BaCr4O9 (P-6c2)

The starting structure is that of BaSi4O9 (P-6c2), with Si replaced by Cr.

Method
VASP relaxed the atoms and the lattice in PBE+U, with PBE PAW potentials (O, Cr_pv, Ba_sv_GW), a 520 eV cutoff, Gaussian smearing of 0.05 eV, U = 3.7 eV on Cr d and 4×4×2 k-points along the computed cell's own vectors. r2SCAN was run once at that geometry, with no U, from the same starting spins. Its potential for Cr has the 3p shell in the core. The spins are collinear and spin–orbit coupling is left out, so no moment has an orbital part. An atom's moment is the part within a sphere round it, so the atoms' moments needn't add up to the cell's. In a test, such moments on V to Ni lay typically 0.2 to 0.4 μB from measured ordered moments. In a test, a search of spin orders like the one below ended with antiparallel spins for three in four known antiferromagnets, and with parallel ones for seven in eight ferromagnets.

Computing times, on virtual CPUs of a shared Intel Xeon server
Method | k-points | Work | Runs | Total CPU time
PBE+U (VASP) | 4×4×2 | 1 cell of 28 atoms, relaxed | 6 | 10 h
r2SCAN (VASP) | 4×4×2 | 1 cell of 28 atoms, fixed geometry | 1 | 78 min
A total includes any relaxation, mostly from another method's geometry, and further runs for band edges, spin states, other properties or references, whose cells and meshes can differ.

In a metal, r2SCAN tends to overstate moments. The PBE+U formation energy is against the pure elements, each relaxed by the same method but with no U on Cr. It includes the fitted corrections of Wang et al. (2021) that the Materials Project uses: −0.687 eV for each O and −1.999 eV for each Cr. In a test on known compounds, such values lay typically 0.05 eV per atom from measured enthalpies, and over 0.18 in one case of ten. It doesn't show whether the crystal is stable against other compounds.

Structure
The crystal is hexagonal, P-6c2 (No. 188), with a = 6.923 Å, c = 10.401 Å. These and the sites are of the conventional cell, and the computed one has 28 atoms.

Element | Site | Position | Spin moment in PBE+U (μB) | Spin moment in r2SCAN (μB)
O | 12l | 0.0825, 0.4368, 0.1072 | −0.10 | −0.05
O | 6k | 0.2719, 0.2005, 1/4 | −0.10 | −0.05
Cr | 6k | 0.0810, 0.3064, 1/4 | 1.93 | 1.77
Cr | 2c | 1/3, 2/3, 0 | 2.96 | 2.88
Ba | 2e | 2/3, 1/3, 0 | 0.00 | 0.00

Results
Net spin moment of the 28-atom cell: PBE+U gives 16.00 μB, r2SCAN gives 16.00 μB
Formation energy: PBE+U gives −2.177 eV/atom
Volume: PBE+U gives 15.42 Å³ per atom

In PBE+U the state given has parallel spins, and no gap or one of under 0.1 eV. Its spins started with sizes of 4 μB on Cr. The crystal was first relaxed from a start with parallel spins, and two other patterns of signs were then tried at that geometry. The first state is the one given. The nearest other had antiparallel spins that don't cancel, with a net moment of 12.00 μB for this cell, and lay 26 meV per atom of Cr above it. An order that wasn't tried may lie lower. The relaxation kept the symmetry of the atoms and their starting spins. Any distortions of under 0.02 Å were then averaged out.